Relaxed structures: Ru2Ir5Co5

The amount of Pt in Ru2Ir5Co5 was varied, by putting it in place of one Ru atom (next to 6 Co and 6 Ru) in cells of 36 and 24 atoms. In each cell the atoms and the lattice relaxed.

Pt substituting for Ru (next to 6 Co and 6 Ru) in Ru2Ir5Co5 (P3m1), 16.7% Pt, spin-polarized, relaxed in PBEsol:
{"group": "P31m", "cell": {"a": 4.606, "c": 24.835}, "sites": [["Co", "1a", 0, 0, 0.1287], ["Co", "1a", 0, 0, 0.2939], ["Co", "2b", "1/3", "2/3", 0.1287], ["Co", "2b", "1/3", "2/3", 0.2941], ["Co", "3c", 0, 0.661, 0.5343], ["Co", "3c", 0, 0.6633, 0.3696], ["Co", "3c", 0, 0.6665, 0.8792], ["Ir", "1a", 0, 0, 0.616], ["Ir", "1a", 0, 0, 0.7969], ["Ir", "1a", 0, 0, 0.962], ["Ir", "2b", "1/3", "2/3", 0.6164], ["Ir", "2b", "1/3", "2/3", 0.7969], ["Ir", "2b", "1/3", "2/3", 0.962], ["Ir", "3c", 0, 0.6665, 0.2111], ["Ir", "3c", 0, 0.6669, 0.7066], ["Pt", "1a", 0, 0, 0.4523], ["Ru", "2b", "1/3", "2/3", 0.4523], ["Ru", "3c", 0, 0.6668, 0.0491]]}

Pt substituting for Ru (next to 6 Co and 6 Ru) in Ru2Ir5Co5 (P3m1), 25% Pt, spin-polarized, relaxed in PBEsol:
24
Lattice="1.3306 0 2.3047 -2.6613 0 0 0 -49.681 0" pbc="T T T"
Co -1.331 -46.607 0.768
Ir -1.331 -42.326 0.768
Co -1.331 -38.055 0.768
Co -1.331 -34.078 0.768
Ir -1.331 -30.151 0.768
Ru -1.331 -26.132 0.768
Co -1.331 -21.917 0.768
Ir -1.331 -17.632 0.768
Co -1.331 -13.36 0.768
Co -1.331 -9.09 0.768
Ir -1.331 -5.164 0.768
Ru -1.331 -1.143 0.768
Ir 0 -48.664 1.536
Ir 0 -44.567 1.536
Ir 0 -40.089 1.536
Ru 0 -36.073 1.536
Co 0 -32.2 1.536
Co 0 -28.11 1.536
Ir 0 -23.972 1.536
Ir 0 -19.875 1.536
Ir 0 -15.391 1.536
Pt 0 -11.226 1.536
Co 0 -7.231 1.536
Co 0 -3.119 1.536
